Relaxed structures: In3GaN4

One point defect at a time was put into In3GaN4: N vacancy (site 2 of 4); N vacancy (site 3 of 4); In vacancy (site 2 of 3). The perfect cell has 32 atoms. Its lattice was held, and the atoms relaxed.

A neutral N vacancy (site 2 of 4) in In3GaN4 (P3m1), 32-atom cell, spin-polarized, relaxed in PBE (Quantum ESPRESSO):
{"group": "P3m1", "cell": {"a": 6.972, "c": 11.352}, "sites": [["Ga", "1a", 0, 0, 0.5039], ["Ga", "3d", 0.5004, 0.0009, 0.5025], ["In", "1a", 0, 0, 0.0011], ["In", "1c", "2/3", "1/3", 0.2604], ["In", "1c", "2/3", "1/3", 0.7412], ["In", "3d", 0.1606, 0.3212, 0.2586], ["In", "3d", 0.1668, 0.3337, 0.7413], ["In", "3d", 0.5004, 0.0009, 0.0012], ["N", "1a", 0, 0, 0.6761], ["N", "1c", "2/3", "1/3", 0.4537], ["N", "1c", "2/3", "1/3", 0.9332], ["N", "3d", 0.0003, 0.5001, 0.675], ["N", "3d", 0.0017, 0.5008, 0.1934], ["N", "3d", 0.1661, 0.3322, 0.4529], ["N", "3d", 0.1665, 0.3331, 0.9344]]}

A neutral N vacancy (site 3 of 4) in In3GaN4 (P3m1), 32-atom cell, relaxed in PBE (Quantum ESPRESSO):
{"group": "P3m1", "cell": {"a": 6.972, "c": 11.352}, "sites": [["Ga", "1b", "1/3", "2/3", 0.5032], ["Ga", "3d", 0.3336, 0.1668, 0.5032], ["In", "1a", 0, 0, 0.261], ["In", "1a", 0, 0, 0.7423], ["In", "1b", "1/3", "2/3", 0.0018], ["In", "3d", 0.0008, 0.5004, 0.742], ["In", "3d", 0.322, 0.161, 0.9991], ["In", "3d", 0.5001, 0.0002, 0.2591], ["N", "1a", 0, 0, 0.4545], ["N", "1b", "1/3", "2/3", 0.1928], ["N", "1b", "1/3", "2/3", 0.6754], ["N", "3d", 0.3321, 0.166, 0.1909], ["N", "3d", 0.3331, 0.1666, 0.6765], ["N", "3d", 0.5003, 0.0005, 0.4537], ["N", "3d", 0.5007, 0.0013, 0.9341]]}

A neutral In vacancy (site 2 of 3) in In3GaN4 (P3m1), 32-atom cell, spin-polarized, relaxed in PBE (Quantum ESPRESSO):
{"group": "P3m1", "cell": {"a": 6.972, "c": 11.352}, "sites": [["Ga", "1a", 0, 0, 0.5014], ["Ga", "3d", 0.5003, 0.0006, 0.5032], ["In", "1c", "2/3", "1/3", 0.2609], ["In", "1c", "2/3", "1/3", 0.7402], ["In", "3d", 0.1665, 0.3329, 0.7407], ["In", "3d", 0.1703, 0.3405, 0.2593], ["In", "3d", 0.5023, 0.0046, 0.0013], ["N", "1a", 0, 0, 0.2207], ["N", "1a", 0, 0, 0.6738], ["N", "1c", "2/3", "1/3", 0.453], ["N", "1c", "2/3", "1/3", 0.932], ["N", "3d", 0.1675, 0.3349, 0.4535], ["N", "3d", 0.1792, 0.3583, 0.9286], ["N", "3d", 0.5003, 0.0007, 0.6738], ["N", "3d", 0.501, 0.0019, 0.192]]}
